Sc4AgCu (P4/mmm)

The starting structure is a calculated one from the Alexandria database (agm005933526).

The geometry is from r2SCAN (our DFT code, 500 eV cutoff) under symmetry constraints. Single-point runs followed with the hybrid HSE06 (our DFT code). Values from PBEsol (our DFT code) and the machine-learned potential PET-OMat-S follow a separate relaxation.

Computing times, on virtual CPUs of a shared AMD EPYC server
Method | k-points | One run
r2SCAN (our DFT code) | 12×12×3 | 83 s on 2 CPUs
r2SCAN (VASP) | 12×12×3 | not given
PBEsol (our DFT code) | 12×12×3 | 51 s on 1 CPU
r2SCAN+D3(BJ) (our DFT code) | 12×12×3 | 45 s on 2 CPUs
HSE06 (our DFT code) | 11×11×3 | 2.6 min on 8 CPUs
HISS (our DFT code) | 11×11×3 | 2.3 min on 8 CPUs
PET-OMat-S | n/a | under 1 s on 1 CPU
One run is the wall time to compute the 6-atom cell from scratch, at fixed geometry with those k-points, plus any analysis of its bands, orbitals and charges, which differs between methods.

r2SCAN tends to overstate a metal's moments. HSE06 tends to make a metal's bands too wide and its moments too large, so a GGA is often nearer to measurement. The density of states is a broadened average over interpolated bands, and can be 20% or more from the value at the Fermi level itself. The spins were started parallel, and another order may lie lower.

Property | r2SCAN | HSE06 | PBEsol | PET-OMat-S
Formation energy (eV/atom) | −0.167 | n/a | −0.147 | −0.146
Spin moment per atom (μB) | 0.44 | 0.38 | 0.24 | n/a
Volume per atom (Å³) | 20.66 | n/a | 20.07 | 20.95
Bulk modulus (GPa) | n/a | n/a | 74 | 66
Density of states at E_F (states/eV per atom) | 0.90 | 0.69 | 1.39 | n/a
Shear modulus (GPa) | n/a | n/a | 32 | 29

It has no band gap in r2SCAN, and the states at the Fermi level are mainly Sc d. It has none in HSE06 or HISS either. In VASP, r2SCAN converged to another spin state. Local-orbital vdW-DF-cx in the program SIESTA disagrees on the spin moment per atom, giving 0.00 μB. OFR2 in the program VASP has no result, as it failed a test of convergence.

At 0 K, PBEsol finds no imaginary vibration at the zone centre.

The crystal is tetragonal, P4/mmm (No. 123), with a = 3.320 Å, c = 11.247 Å. Its sites are Sc 2g (0, 0, 0.3411), 2h (1/2, 1/2, 0.1392); Cu 1a (0, 0, 0); Ag 1d (1/2, 1/2, 1/2).